Relaxed structures: AcSCl

In AcSCl, a fraction x of the S atoms was replaced by Se. Every composition used one cell of 12 atoms with 4 of these sites, and the atoms and the lattice relaxed.

Ac4SeS3Cl4 (P-43m), relaxed in PBEsol:
{"group": "P-43m", "cell": {"a": 7.001}, "sites": [["Ac", "4e", 0.2468, 0.2468, 0.7532], ["Cl", "1a", 0, 0, 0], ["Cl", "3c", 0, 0.5, 0.5], ["S", "3d", 0, 0, 0.5], ["Se", "1b", 0.5, 0.5, 0.5]]}

Ac2SeSCl2 (P-4m2), relaxed in r2SCAN:
{"group": "P-4m2", "cell": {"a": 5.053, "c": 7.148}, "sites": [["Ac", "2g", 0, 0.5, 0.2564], ["Cl", "1a", 0, 0, 0], ["Cl", "1c", 0.5, 0.5, 0.5], ["S", "1d", 0, 0, 0.5], ["Se", "1b", 0.5, 0.5, 0]]}

Ac2SeSCl2 (P-4m2), relaxed in PBEsol:
{"group": "P-4m2", "cell": {"a": 4.981, "c": 7.046}, "sites": [["Ac", "2g", 0, 0.5, 0.2567], ["Cl", "1a", 0, 0, 0], ["Cl", "1c", 0.5, 0.5, 0.5], ["S", "1d", 0, 0, 0.5], ["Se", "1b", 0.5, 0.5, 0]]}

Ac4Se3SCl4 (P-43m), relaxed in PBEsol:
{"group": "P-43m", "cell": {"a": 7.088}, "sites": [["Ac", "4e", 0.2465, 0.2465, 0.2465], ["Cl", "1b", 0.5, 0.5, 0.5], ["Cl", "3d", 0, 0, 0.5], ["S", "1a", 0, 0, 0], ["Se", "3c", 0, 0.5, 0.5]]}

AcSeCl (F-43m), relaxed in r2SCAN:
{"group": "F-43m", "cell": {"a": 7.235}, "sites": [["Ac", "4a", 0, 0, 0], ["Cl", "4c", 0.25, 0.25, 0.25], ["Se", "4d", 0.25, 0.25, 0.75]]}

AcSeCl (F-43m), relaxed in PBEsol:
{"group": "F-43m", "cell": {"a": 7.132}, "sites": [["Ac", "4a", 0, 0, 0], ["Cl", "4c", 0.25, 0.25, 0.25], ["Se", "4d", 0.25, 0.25, 0.75]]}
